Relaxed structures: Ga2AlSb3

In Ga2AlSb3, every Ga atom was replaced by B or In. Each began in the structure of Ga2AlSb3, and the atoms and the lattice relaxed within its symmetry.

B2AlSb3 (Imm2), relaxed in PBEsol (VASP):
{"group": "Imm2", "cell": {"a": 3.877, "b": 11.766, "c": 5.609}, "sites": [["Al", "2a", 0, 0, 0.9973], ["B", "4d", 0, 0.3283, 0.9986], ["Sb", "2b", 0, 0.5, 0.8048], ["Sb", "4d", 0, 0.1844, 0.7253]]}

B2AlSb3 (Imm2), relaxed in r2SCAN (VASP):
{"group": "Imm2", "cell": {"a": 3.903, "b": 11.824, "c": 5.629}, "sites": [["Al", "2a", 0, 0, 0.9984], ["B", "4d", 0, 0.3285, 0.9983], ["Sb", "2b", 0, 0.5, 0.802], ["Sb", "4d", 0, 0.1835, 0.7265]]}

B2AlSb3 (Imm2), relaxed in PBE (CP2K):
{"group": "Imm2", "cell": {"a": 3.935, "b": 11.907, "c": 5.667}, "sites": [["Al", "2a", 0, 0, 0.9986], ["B", "4d", 0, 0.3286, 0.9983], ["Sb", "2b", 0, 0.5, 0.8016], ["Sb", "4d", 0, 0.1835, 0.7266]]}

In2AlSb3 (Imm2), held on the lattice of Ga2AlSb3, relaxed in PBEsol (VASP):
{"group": "Imm2", "cell": {"a": 4.343, "b": 13.013, "c": 6.124}, "sites": [["Al", "2a", 0, 0, 0.9973], ["In", "4d", 0, 0.3351, 0.0012], ["Sb", "2b", 0, 0.5, 0.271], ["Sb", "4d", 0, 0.1601, 0.2396]]}

In2AlSb3 (Imm2), held on the lattice of Ga2AlSb3, relaxed in r2SCAN (VASP):
{"group": "Imm2", "cell": {"a": 4.356, "b": 13.053, "c": 6.146}, "sites": [["Al", "2a", 0, 0, 0.9975], ["In", "4d", 0, 0.3351, 0.0013], ["Sb", "2b", 0, 0.5, 0.2718], ["Sb", "4d", 0, 0.1599, 0.2391]]}

In2AlSb3 (Imm2), held on the lattice of Ga2AlSb3, relaxed in PBE (CP2K):
{"group": "Imm2", "cell": {"a": 4.413, "b": 13.224, "c": 6.222}, "sites": [["Al", "2a", 0, 0, 0.9978], ["In", "4d", 0, 0.3354, 0.0011], ["Sb", "2b", 0, 0.5, 0.2734], ["Sb", "4d", 0, 0.1595, 0.2383]]}
